Relaxed structures: Y5Ga2Sn

In Y5Ga2Sn, one Sn atom in 4 was replaced by Cd, In or Sb. All runs used one cell of 32 atoms, in which the atoms and the lattice relaxed.

Y5Ga2Sn (Fmmm), relaxed in r2SCAN:
{"group": "Fmmm", "cell": {"a": 11.107, "b": 11.107, "c": 13.845}, "sites": [["Ga", "8g", 0.1297, 0, 0.5], ["Ga", "8h", 0, 0.1298, 0], ["Sn", "8f", 0.25, 0.25, 0.25], ["Y", "8e", 0.25, 0.25, 0], ["Y", "16m", 0, 0.1631, 0.357], ["Y", "16n", 0.1631, 0, 0.143]]}

Y5Ga2Sn (started in Fmmm), relaxed in PBEsol (doubtful: it relaxed to a cell whose proportions differ from the given one's by over 8%):
{"group": "I4/mcm", "cell": {"a": 7.759, "c": 13.654}, "sites": [["Ga", "8h", 0.1283, 0.3717, 0], ["Sn", "4a", 0, 0, 0.25], ["Y", "4c", 0, 0, 0], ["Y", "16l", 0.1639, 0.3361, 0.356]]}

Y5Ga2Sn (Fmmm), relaxed in HSE06:
{"group": "Fmmm", "cell": {"a": 11.106, "b": 11.11, "c": 13.903}, "sites": [["Ga", "8g", 0.1294, 0, 0.5], ["Ga", "8h", 0, 0.1297, 0], ["Sn", "8f", 0.25, 0.25, 0.25], ["Y", "8e", 0.25, 0.25, 0], ["Y", "16m", 0, 0.1627, 0.3566], ["Y", "16n", 0.1626, 0, 0.1433]]}

Cd substituting for Sn in Y5Ga2Sn (Fmmm), 1 in 4, relaxed in r2SCAN:
{"group": "C222", "cell": {"a": 11.016, "b": 14.111, "c": 11.015}, "sites": [["Cd", "2a", 0, 0, 0], ["Ga", "4k", 0.25, 0.25, 0.1239], ["Ga", "4k", 0.25, 0.25, 0.3761], ["Ga", "8l", 0.1237, 0.2515, 0.7492], ["Sn", "2b", 0, 0.5, 0], ["Sn", "2c", 0, 0.5, 0.5], ["Sn", "2d", 0, 0, 0.5], ["Y", "4g", 0, 0.2433, 0], ["Y", "4h", 0, 0.25, 0.5], ["Y", "8l", 0.0846, 0.3928, 0.249], ["Y", "8l", 0.085, 0.106, 0.249], ["Y", "8l", 0.2497, 0.3931, 0.9149], ["Y", "8l", 0.25, 0.3933, 0.5846]]}

Cd substituting for Sn in Y5Ga2Sn (Fmmm), 1 in 4, relaxed in PBEsol (doubtful: it relaxed to a cell whose proportions differ from the given one's by over 8%):
{"group": "C222", "cell": {"a": 10.888, "b": 13.908, "c": 10.885}, "sites": [["Cd", "2a", 0, 0, 0], ["Ga", "4k", 0.25, 0.25, 0.1242], ["Ga", "4k", 0.25, 0.25, 0.3756], ["Ga", "8l", 0.1242, 0.2515, 0.7496], ["Sn", "2b", 0, 0.5, 0], ["Sn", "2c", 0, 0.5, 0.5], ["Sn", "2d", 0, 0, 0.5], ["Y", "4g", 0, 0.2465, 0], ["Y", "4h", 0, 0.2499, 0.5], ["Y", "8l", 0.0843, 0.1056, 0.2489], ["Y", "8l", 0.0847, 0.394, 0.2495], ["Y", "8l", 0.2495, 0.1059, 0.9157], ["Y", "8l", 0.2498, 0.1059, 0.5842]]}

Cd substituting for Sn in Y5Ga2Sn (Fmmm), 1 in 4, relaxed in HSE06:
{"group": "C222", "cell": {"a": 11.025, "b": 14.177, "c": 11.018}, "sites": [["Cd", "2a", 0, 0, 0], ["Ga", "4k", 0.25, 0.25, 0.1243], ["Ga", "4k", 0.25, 0.25, 0.3757], ["Ga", "8l", 0.124, 0.2515, 0.7489], ["Sn", "2b", 0, 0.5, 0], ["Sn", "2c", 0, 0.5, 0.5], ["Sn", "2d", 0, 0, 0.5], ["Y", "4g", 0, 0.2436, 0], ["Y", "4h", 0, 0.2491, 0.5], ["Y", "8l", 0.0846, 0.3931, 0.2494], ["Y", "8l", 0.0859, 0.1054, 0.2487], ["Y", "8l", 0.2495, 0.3939, 0.5845], ["Y", "8l", 0.2497, 0.3935, 0.914]]}

In substituting for Sn in Y5Ga2Sn (Fmmm), 1 in 4, relaxed in r2SCAN:
{"group": "C222", "cell": {"a": 11.068, "b": 13.982, "c": 11.068}, "sites": [["Ga", "4k", 0.25, 0.25, 0.1225], ["Ga", "4k", 0.25, 0.25, 0.3776], ["Ga", "8l", 0.1223, 0.2505, 0.7493], ["In", "2a", 0, 0, 0], ["Sn", "2b", 0, 0.5, 0], ["Sn", "2c", 0, 0.5, 0.5], ["Sn", "2d", 0, 0, 0.5], ["Y", "4g", 0, 0.2456, 0], ["Y", "4h", 0, 0.2493, 0.5], ["Y", "8l", 0.0853, 0.3927, 0.2496], ["Y", "8l", 0.0862, 0.1063, 0.2496], ["Y", "8l", 0.2496, 0.3932, 0.5853], ["Y", "8l", 0.2496, 0.3931, 0.9136]]}

In substituting for Sn in Y5Ga2Sn (Fmmm), 1 in 4, relaxed in PBEsol (doubtful: it relaxed to a cell whose proportions differ from the given one's by over 8%):
{"group": "C222", "cell": {"a": 10.938, "b": 13.78, "c": 10.938}, "sites": [["Ga", "4k", 0.25, 0.25, 0.1233], ["Ga", "4k", 0.25, 0.25, 0.3767], ["Ga", "8l", 0.1232, 0.2505, 0.7494], ["In", "2a", 0, 0, 0], ["Sn", "2b", 0, 0.5, 0], ["Sn", "2c", 0, 0.5, 0.5], ["Sn", "2d", 0, 0, 0.5], ["Y", "4g", 0, 0.2464, 0], ["Y", "4h", 0, 0.2495, 0.5], ["Y", "8l", 0.0849, 0.3937, 0.2498], ["Y", "8l", 0.0855, 0.1056, 0.2497], ["Y", "8l", 0.2497, 0.394, 0.5846], ["Y", "8l", 0.2498, 0.394, 0.9144]]}

In substituting for Sn in Y5Ga2Sn (Fmmm), 1 in 4, relaxed in HSE06:
{"group": "C222", "cell": {"a": 11.071, "b": 14.047, "c": 11.063}, "sites": [["Ga", "4k", 0.25, 0.25, 0.123], ["Ga", "4k", 0.25, 0.25, 0.377], ["Ga", "8l", 0.1226, 0.2505, 0.7491], ["In", "2a", 0, 0, 0], ["Sn", "2b", 0, 0.5, 0], ["Sn", "2c", 0, 0.5, 0.5], ["Sn", "2d", 0, 0, 0.5], ["Y", "4g", 0, 0.2459, 0], ["Y", "4h", 0, 0.2491, 0.5], ["Y", "8l", 0.0856, 0.3932, 0.2497], ["Y", "8l", 0.087, 0.1057, 0.2494], ["Y", "8l", 0.2494, 0.3937, 0.5855], ["Y", "8l", 0.2496, 0.3936, 0.913]]}

Sb substituting for Sn in Y5Ga2Sn (Fmmm), 1 in 4, relaxed in r2SCAN:
{"group": "C222", "cell": {"a": 11.184, "b": 13.663, "c": 11.156}, "sites": [["Ga", "4k", 0.25, 0.25, 0.1167], ["Ga", "4k", 0.25, 0.25, 0.3833], ["Ga", "8l", 0.1155, 0.2496, 0.7508], ["Sb", "2a", 0, 0, 0], ["Sn", "2b", 0, 0.5, 0], ["Sn", "2c", 0, 0.5, 0.5], ["Sn", "2d", 0, 0, 0.5], ["Y", "4g", 0, 0.2548, 0], ["Y", "4h", 0, 0.2508, 0.5], ["Y", "8l", 0.0887, 0.1077, 0.251], ["Y", "8l", 0.0892, 0.3933, 0.2502], ["Y", "8l", 0.2494, 0.1076, 0.5892], ["Y", "8l", 0.2497, 0.392, 0.9119]]}

Sb substituting for Sn in Y5Ga2Sn (Fmmm), 1 in 4, relaxed in PBEsol (doubtful: it relaxed to a cell whose proportions differ from the given one's by over 8%):
{"group": "C222", "cell": {"a": 10.998, "b": 13.561, "c": 10.992}, "sites": [["Ga", "4k", 0.25, 0.25, 0.1203], ["Ga", "4k", 0.25, 0.25, 0.3797], ["Ga", "8l", 0.12, 0.2496, 0.7507], ["Sb", "2a", 0, 0, 0], ["Sn", "2b", 0, 0.5, 0], ["Sn", "2c", 0, 0.5, 0.5], ["Sn", "2d", 0, 0, 0.5], ["Y", "4g", 0, 0.2541, 0], ["Y", "4h", 0, 0.2503, 0.5], ["Y", "8l", 0.0871, 0.1063, 0.2506], ["Y", "8l", 0.0872, 0.3945, 0.2501], ["Y", "8l", 0.2497, 0.1059, 0.5874], ["Y", "8l", 0.2497, 0.3938, 0.9136]]}

Sb substituting for Sn in Y5Ga2Sn (Fmmm), 1 in 4, relaxed in HSE06:
{"group": "C222", "cell": {"a": 11.235, "b": 13.709, "c": 11.129}, "sites": [["Ga", "4k", 0.25, 0.25, 0.1176], ["Ga", "4k", 0.25, 0.25, 0.3823], ["Ga", "8l", 0.1139, 0.2497, 0.751], ["Sb", "2a", 0, 0, 0], ["Sn", "2b", 0, 0.5, 0], ["Sn", "2c", 0, 0.5, 0.5], ["Sn", "2d", 0, 0, 0.5], ["Y", "4g", 0, 0.2544, 0], ["Y", "4h", 0, 0.251, 0.5], ["Y", "8l", 0.0895, 0.1071, 0.2511], ["Y", "8l", 0.0903, 0.3942, 0.2501], ["Y", "8l", 0.2493, 0.1079, 0.5895], ["Y", "8l", 0.2496, 0.3918, 0.9119]]}
